Computed properties of Y6AgAu3In2 (I4mm)

Y6AgAu3In2 was built from Y3Ag2In (P4/mmm) by replacing 75% of the Ag by Au in an ordered pattern.

How was it computed?
The DFT code relaxed the cell in r2SCAN, with the DFT code's soft PAW datasets, plane waves to 500 eV, Gaussian smearing of 0.1 eV. A copy was also relaxed with the hybrid HSEsol and PBEsol.

Computing times, on virtual CPUs of a shared AMD EPYC server
Method | k-points | One run
r2SCAN | 6×6×6 | 2.1 min on 1 CPU
PBEsol | 6×6×6 | 79 s on 1 CPU
HSEsol | 6×6×6 | 2.5 min on 12 CPUs
One run is the wall time to compute the 12-atom cell from scratch, at fixed geometry with those k-points, plus any analysis of its bands, orbitals and charges, which differs between methods.

HSEsol tends to make a metal's bands too wide and its moments too large, so a GGA is often nearer to measurement. HSEsol is HSE06's screened hybrid on PBEsol in place of PBE. The density of states is a broadened average over interpolated bands, and can be 20% or more from the value at the Fermi level itself.

Where are the atoms?
data_Y6AgAu3In2
_symmetry_space_group_name_H-M 'I4mm'
_symmetry_Int_Tables_number 107
_cell_length_a 5.121
_cell_length_b 5.121
_cell_length_c 22.282
_cell_angle_alpha 90
_cell_angle_beta 90
_cell_angle_gamma 90
loop_
_atom_site_label
_atom_site_fract_x
_atom_site_fract_y
_atom_site_fract_z
Y1 0 0.5 0.4989
Y2 0 0.5 0.1598
Y3 0 0.5 0.3409
Au1 0 0 0.0825
Ag1 0 0 0.5808
Au2 0 0 0.4222
Au3 0 0 0.9154
In1 0 0 0.25
In2 0 0 0.7497

What does the calculation predict?
Property | r2SCAN | HSEsol | PBEsol
Formation energy (eV/atom) | −0.743 | n/a | −0.684
Volume per atom (Å³) | 24.34 | 23.74 | 23.53
Bulk modulus (GPa) | n/a | n/a | 80
Density of states within 0.4 eV of E_F (states/eV per atom) | 0.61 | 0.48 | 0.73

It has no band gap in r2SCAN, and the states at the Fermi level are mainly Y d. It has none in HSEsol either.

What is known of its stability?
At 0 K, r2SCAN finds no imaginary vibration at the zone centre, though the machine-learned potential SevenNet-0 finds a vibration that is very soft or unstable.